Trigonal Li4CrNi3O8 from first principles

The starting structure is Materials Project mp-757137.

Method
VASP relaxed the atoms and the lattice in PBE+U, with PBE PAW potentials (Li_sv, O, Cr_pv, Ni_pv), a 520 eV cutoff, Gaussian smearing of 0.05 eV, U = 3.7 eV on Cr d, U = 6.2 eV on Ni d and 5×5×5 k-points along the computed cell's own vectors. r2SCAN was run once at that geometry, with no U, from the same starting spins. Its potential for Cr has the 3p shell in the core. The spins are collinear and spin–orbit coupling is left out, so no moment has an orbital part. An atom's moment is the part within a sphere round it, so the atoms' moments needn't add up to the cell's. In a test, such moments on V to Ni lay typically 0.2 to 0.4 μB from measured ordered moments. In a test, a search of spin orders like the one below ended with antiparallel spins for three in four known antiferromagnets, and with parallel ones for seven in eight ferromagnets.

Computing times, on virtual CPUs of a shared server
Method | k-points | Work | Runs | Total CPU time
PBE+U (VASP) | 5×5×5 | 1 cell of 16 atoms, relaxed | 12 | 5.5 h
r2SCAN (VASP) | 5×5×5 | 1 cell of 16 atoms, fixed geometry | 1 | 24 min
A total includes any relaxation, mostly from another method's geometry, and further runs for band edges, spin states, other properties or references, whose cells and meshes can differ.

In a metal, r2SCAN tends to overstate moments. The PBE+U formation energy is against the pure elements, each relaxed by the same method but with no U on Cr or Ni. It includes the fitted corrections of Wang et al. (2021) that the Materials Project uses: −0.687 eV for each O, −1.999 eV for each Cr and −2.541 eV for each Ni. In a test on known compounds, such values lay typically 0.05 eV per atom from measured enthalpies, and over 0.18 in one case of ten. It doesn't show whether the crystal is stable against other compounds.

Results
Property | Method and value
Net spin moment of the 16-atom cell | PBE+U gives 6.00 μB, r2SCAN gives 6.00 μB
Formation energy | PBE+U gives −1.752 eV/atom
Volume | PBE+U gives 8.82 Å³ per atom

In PBE+U the state given has parallel spins, and no gap or one of under 0.1 eV. Its spins started with sizes of 4 μB on Cr and 3 μB on Ni. The crystal was first relaxed from a start with parallel spins, and two other patterns of signs were then tried at that geometry. The first state is the one given. The nearest other had antiparallel spins that don't cancel, with a net moment of 3.58 μB for this cell, and lay 40 meV per atom of Cr or Ni above it. An order that wasn't tried may lie lower. The relaxation kept the symmetry of the atoms and their starting spins. Any distortions of under 0.02 Å were then averaged out.

Structure
The crystal is trigonal, R-3m (No. 166, hexagonal axes), with a = 5.840 Å, c = 14.335 Å. These and the sites are of the conventional cell, and the computed one has 16 atoms.

Element | Site | Position | Spin moment in PBE+U (μB) | Spin moment in r2SCAN (μB)
Li | 3b | 0, 0, 1/2 | 0.00 | 0.00
Li | 9d | 0, 1/2, 1/2 | 0.00 | 0.00
O | 6c | 0, 0, 0.2626 | −0.21 | −0.08
O | 18h | 0.1585, 0.3171, 0.0774 | −0.06 | 0.04
Cr | 3a | 0, 0, 0 | 2.20 | 2.28
Ni | 9e | 0, 1/2, 0 | 1.54 | 1.18